Monoclinic Hf2Ti3Ge4 from first principles

The starting structure is a calculated one from the Alexandria database (agm005676007).

Method
Structure relaxed by r2SCAN in our DFT code. Also run on that structure: the hybrid HSE06 (our DFT code). Relaxed separately: PBEsol (our DFT code).

Computing times, on virtual CPUs of a shared AMD EPYC server
Method | k-points | One run
r2SCAN (our DFT code) | 5×5×5 | 1.7 min on 2 CPUs
r2SCAN (VASP) | 5×5×5 | not given
PBEsol (our DFT code) | 5×5×5 | 2.1 min on 1 CPU
r2SCAN+SOC (our DFT code) | 5×5×5 | 2.9 min on 6 CPUs
HSE06 (our DFT code) | 5×5×5 | 2.8 min on 12 CPUs
HISS (our DFT code) | 5×5×5 | 3.4 min on 12 CPUs
One run is the wall time to compute the 18-atom cell from scratch, at fixed geometry with those k-points, plus any analysis of its bands, orbitals and charges, which differs between methods.

HSE06 tends to make a metal's bands too wide and its moments too large, so a GGA is often nearer to measurement. The density of states is a broadened average over interpolated bands, and can be 20% or more from the value at the Fermi level itself.

Properties
Formation energy (eV/atom): r2SCAN gives −0.821, PBEsol gives −0.847
Volume per atom (Å³): r2SCAN gives 16.77, PBEsol gives 16.42
Bulk modulus (GPa): PBEsol gives 148
Density of states within 0.4 eV of E_F (states/eV per atom): r2SCAN gives 0.57, HSE06 gives 0.46, PBEsol gives 0.60
Shear modulus (GPa): PBEsol gives 95

It has no band gap in r2SCAN, and the states at the Fermi level are mainly Ti d and Hf d. It has none in HSE06 or HISS either.

Stability
At 0 K, PBEsol finds no imaginary vibration at the zone centre.

Structure
The crystal is monoclinic (P21/c). Its primitive cell in extended XYZ format, in Å:
18
Lattice="6.9101 0 0.0014 0 6.8944 0 -2.3084 0 6.3356" pbc="T T T"
Ti -1.154 3.447 3.168
Ti 0 0 0
Ti -0.017 1.202 4.788
Ti 4.619 5.693 1.549
Ti 3.465 4.649 4.717
Ti 1.137 2.245 1.62
Ge -0.254 4.36 0.865
Ge 4.855 2.534 5.472
Ge 6.01 0.913 2.304
Ge -1.408 5.981 4.033
Ge 2.546 0.254 0.964
Ge 2.055 6.641 5.373
Ge 3.21 3.701 2.205
Ge 1.392 3.193 4.132
Hf -0.021 4.635 5.971
Hf 4.623 2.26 0.366
Hf 3.468 1.188 3.534
Hf 1.133 5.707 2.803